Orthorhombic VW3O8 from first principles

VW3O8 was derived from VO2 (P42/mnm) by replacing 75% of the V by W in an ordered pattern.

r2SCAN: meta-GGA DFT (VASP), gave the structure
HSE06: hybrid DFT (VASP), at the r2SCAN geometry
PBEsol: plane-wave DFT (VASP), relaxed for itself
r2SCAN-L: meta-GGA DFT (VASP), at the r2SCAN geometry

Computing times, on virtual CPUs of a shared Intel Xeon server
Method | k-points | One run
r2SCAN (VASP) | 7×7×7 | 6 min on 8 CPUs
PBEsol (VASP) | 7×7×7 | 4.4 min on 4 CPUs
r2SCAN-L (VASP) | 7×7×7 | 5.4 min on 6 CPUs
HSE06 (VASP) | 6×6×6 | 3.5 h on 16 CPUs
One run is the wall time to compute the 12-atom cell from scratch, at fixed geometry with those k-points, plus any analysis of its bands, orbitals and charges, which differs between methods. HSE06 (VASP) takes its exact exchange from every second k-point along each axis.

r2SCAN tends to overstate a metal's moments. HSE06 tends to make a metal's bands too wide and its moments too large, so a GGA is often nearer to measurement. r2SCAN-L is an orbital-free form of r2SCAN, which takes the density's Laplacian in place of the kinetic energy density. The density of states is a broadened average over interpolated bands, and can be 20% or more from the value at the Fermi level itself. The spins were started parallel, and another order may lie lower.

{"space_group": "Immm (No. 71)", "abc_angstrom": [5.652, 6.816, 6.856], "angles": [90, 90, 90], "sites": [["O", "8n", 0.2613, 0.2875, 0], ["O", "4i", 0, 0, 0.2035], ["O", "4j", 0.5, 0, 0.2223], ["W", "4e", 0.2756, 0, 0], ["W", "2c", 0, 0, 0.5], ["V", "2d", 0, 0.5, 0]]}

Method | Formation energy (eV/atom) | Spin moment per atom (μB) | Volume per atom (Å³) | Density of states within 0.4 eV of E_F (states/eV per atom)
r2SCAN | −2.241 | 0.07 | 11.01 | 0.31
HSE06 | n/a | 0.08 | n/a | 0.09
PBEsol | −2.127 | 0.06 | 10.75 | 0.39
r2SCAN-L | n/a | 0.06 | n/a | 0.36

It has no band gap in r2SCAN, and the states at the Fermi level are mainly W d. It has none in HSE06 either. The machine-learned potential PET-OMat-S has no result, as it relaxes the crystal to another structure.

Its r2SCAN energy of mixing from VO2 and WO2 in the P42/mnm structure is −62 meV/atom.